Computed properties of Lu2Pt10AsP (I4/mmm)

Lu2Pt10AsP was derived from YPt5As (P4/mmm) by replacing Y by Lu, then replacing 50% of the As by P in an ordered pattern.

How was it computed?
VASP relaxed the cell in r2SCAN, with PBE PAW potentials (P, As, Lu, Pt), a 500 eV cutoff, Gaussian smearing of 0.1 eV. A copy was also relaxed with the machine-learned potential PET-MAD-S 1.6.

Computing times, on virtual CPUs of a shared Intel Xeon server
Method | k-points | One run
r2SCAN (VASP) | 6×6×6 | not given
r2SCAN (GPAW) | 6×6×6 | 12 min on 8 CPUs
MVS (VASP) | 6×6×6 | not given
PET-MAD-S 1.6 | n/a | under 1 s on 1 CPU
One run is the wall time to compute the 14-atom cell from scratch, at fixed geometry with those k-points, plus any analysis of its bands, orbitals and charges, which differs between methods.

The formation energy's elemental references include orthorhombic P. The density of states is a broadened average over interpolated bands, and can be 20% or more from the value at the Fermi level itself.

Where are the atoms?
The crystal is tetragonal (I4/mmm). Its primitive cell in POSCAR format:
Lu2Pt10AsP
1.0
-4.0341 4.0341 0
-4.0341 -4.0341 0
4.0341 0 7.0618
P As Lu Pt
1 1 2 10
Direct
0.25 0.75 0.5
0.75 0.25 0.5
0 0 0
0.5 0.5 0
0.9983 0.4983 0.9965
0.5017 0.0017 0.0035
0.3925 0.8925 0.2924
0.9 0.4 0.2924
0.6 0.1 0.7076
0.1075 0.6075 0.7076
0.9 0.8925 0.2924
0.3925 0.4 0.2924
0.1075 0.1 0.7076
0.6 0.6075 0.7076

What does the calculation predict?
Method | Formation energy (eV/atom) | Volume per atom (Å³) | Bulk modulus (GPa) | Density of states within 0.4 eV of E_F (states/eV per atom)
r2SCAN | −0.859 | 16.42 | n/a | 0.24
PET-MAD-S 1.6 | −0.822 | 16.43 | 172 | n/a

It has no band gap in r2SCAN, and the states at the Fermi level are mainly Pt d.

What is known of its stability?
At 0 K, PET-MAD-S 1.6 finds no imaginary vibration in a supercell of 56 atoms. Its r2SCAN energy of mixing from LuPt5As and LuPt5P in the P4/mmm structure is +4 meV/atom.